Computed properties of Pb2Ru2O5 (P4/mmm)

Pb2Ru2O5 was built from Sr2Ir2O5 (P4/mmm; itself made from Sr2Co2O5 by substitution) by replacing Sr by Pb, then replacing Ir by Ru.

Method
PBEsol: plane-wave DFT (Quantum ESPRESSO), gave the structure
MACE-MPA-0: machine-learned potential, relaxed for itself

Computing times, on virtual CPUs of a shared server
Method | k-points | One run
PBEsol (Quantum ESPRESSO) | 5×5×7 | 68 s on 4 CPUs
SCAN (VASP) | 5×5×7 | not given
MACE-MPA-0 | n/a | under 1 s on 1 CPU
One run is the wall time to compute the 9-atom cell from scratch, at fixed geometry with those k-points, plus any analysis of its bands, orbitals and charges, which differs between methods.

A machine-learned potential finds that this structure, once disturbed, distorts and gains at least 35 meV per atom. The density of states is a broadened average over interpolated bands, and can be 20% or more from the value at the Fermi level itself.

Structure
The crystal is tetragonal (P4/mmm). Its primitive cell in POSCAR format:
Pb2Ru2O5
1.0
5.4526 0 0
0 5.4526 0
0 0 4.0456
O Pb Ru
5 2 2
Direct
0.7491 0.2509 0.5
0.2509 0.7491 0.5
0 0 0
0.7491 0.7491 0.5
0.2509 0.2509 0.5
0.5 0 0
0 0.5 0
0 0 0.5
0.5 0.5 0.5

Properties
Property | PBEsol | MACE-MPA-0
Formation energy (eV/atom) | −0.852 | −0.905
Volume per atom (Å³) | 13.36 | 13.93
Density of states at E_F (states/eV per atom) | 0.69 | n/a

It has no band gap in PBEsol, and the states at the Fermi level are mainly Ru d and O p.

Stability
At 0 K, MACE-MPA-0 finds it unstable against strain.